Relaxed structures: ZrWO5

Hydrostatic pressure was applied to ZrWO5. The atoms and the lattice relaxed at each pressure.

ZrWO5 (Pmm2), at 5 GPa, relaxed in PBE:
{"group": "Pmm2", "cell": {"a": 3.805, "b": 7.662, "c": 6.27}, "sites": [["O", "1a", 0, 0, 0.1525], ["O", "1b", 0, 0.5, 0.8061], ["O", "1c", 0.5, 0, 0.4504], ["O", "1d", 0.5, 0.5, 0.5167], ["O", "2g", 0, 0.1607, 0.6926], ["O", "2g", 0, 0.3042, 0.3461], ["O", "2h", 0.5, 0.3082, 0.0308], ["W", "1a", 0, 0, 0.4823], ["W", "1b", 0, 0.5, 0.5127], ["Zr", "2g", 0, 0.2506, 0.0072]]}

ZrWO5 (Pmm2), at 10 GPa, relaxed in PBE:
{"group": "Pmm2", "cell": {"a": 3.772, "b": 7.439, "c": 6.273}, "sites": [["O", "1a", 0, 0, 0.1481], ["O", "1b", 0, 0.5, 0.8065], ["O", "1c", 0.5, 0, 0.4441], ["O", "1d", 0.5, 0.5, 0.5192], ["O", "2g", 0, 0.1624, 0.6924], ["O", "2g", 0, 0.2983, 0.3473], ["O", "2h", 0.5, 0.3128, 0.0396], ["W", "1a", 0, 0, 0.4758], ["W", "1b", 0, 0.5, 0.5143], ["Zr", "2g", 0, 0.2523, 0.0038]]}

ZrWO5 (Pmm2), at 20 GPa, relaxed in PBE:
{"group": "Pmm2", "cell": {"a": 3.723, "b": 7.183, "c": 6.247}, "sites": [["O", "1a", 0, 0, 0.144], ["O", "1b", 0, 0.5, 0.809], ["O", "1c", 0.5, 0, 0.4357], ["O", "1d", 0.5, 0.5, 0.5247], ["O", "2g", 0, 0.1658, 0.6908], ["O", "2g", 0, 0.2934, 0.3467], ["O", "2h", 0.5, 0.3165, 0.05], ["W", "1a", 0, 0, 0.4674], ["W", "1b", 0, 0.5, 0.5173], ["Zr", "2g", 0, 0.254, 0.0006]]}
